Relaxed structures: Cd5HgS5Se

In Cd5HgS5Se, every Hg atom was replaced by Mg or Zn. Each began in the structure of Cd5HgS5Se, and the atoms and the lattice relaxed within its symmetry.

Cd5HgS5Se (P31m), relaxed in PBEsol+D3 (SIESTA):
{"group": "P31m", "cell": {"a": 7.172, "c": 6.694}, "sites": [["Cd", "2b", "1/3", "2/3", 0.5027], ["Cd", "3c", 0, 0.3445, 0.0034], ["Hg", "1a", 0, 0, 0.4797], ["S", "2b", "1/3", "2/3", 0.8772], ["S", "3c", 0, 0.3402, 0.3782], ["Se", "1a", 0, 0, 0.8776]]}

Cd5MgS5Se (P31m), relaxed in PBEsol (our DFT code):
{"group": "P31m", "cell": {"a": 7.159, "c": 6.728}, "sites": [["Cd", "2b", "1/3", "2/3", 0.5017], ["Cd", "3c", 0, 0.3409, 0.0052], ["Mg", "1a", 0, 0, 0.4821], ["S", "2b", "1/3", "2/3", 0.8776], ["S", "3c", 0, 0.3298, 0.3802], ["Se", "1a", 0, 0, 0.8651]]}

Cd5ZnS5Se (P31m), relaxed in PBEsol (our DFT code):
{"group": "P31m", "cell": {"a": 7.079, "c": 6.702}, "sites": [["Cd", "2b", "1/3", "2/3", 0.502], ["Cd", "3c", 0, 0.336, 0.0066], ["S", "2b", "1/3", "2/3", 0.8788], ["S", "3c", 0, 0.3168, 0.3826], ["Se", "1a", 0, 0, 0.8491], ["Zn", "1a", 0, 0, 0.4837]]}

Cd5ZnS5Se (P31m), relaxed in PBEsol+D3 (SIESTA):
{"group": "P31m", "cell": {"a": 7.044, "c": 6.654}, "sites": [["Cd", "2b", "1/3", "2/3", 0.5017], ["Cd", "3c", 0, 0.3371, 0.0069], ["S", "2b", "1/3", "2/3", 0.8786], ["S", "3c", 0, 0.3184, 0.383], ["Se", "1a", 0, 0, 0.8502], ["Zn", "1a", 0, 0, 0.4815]]}
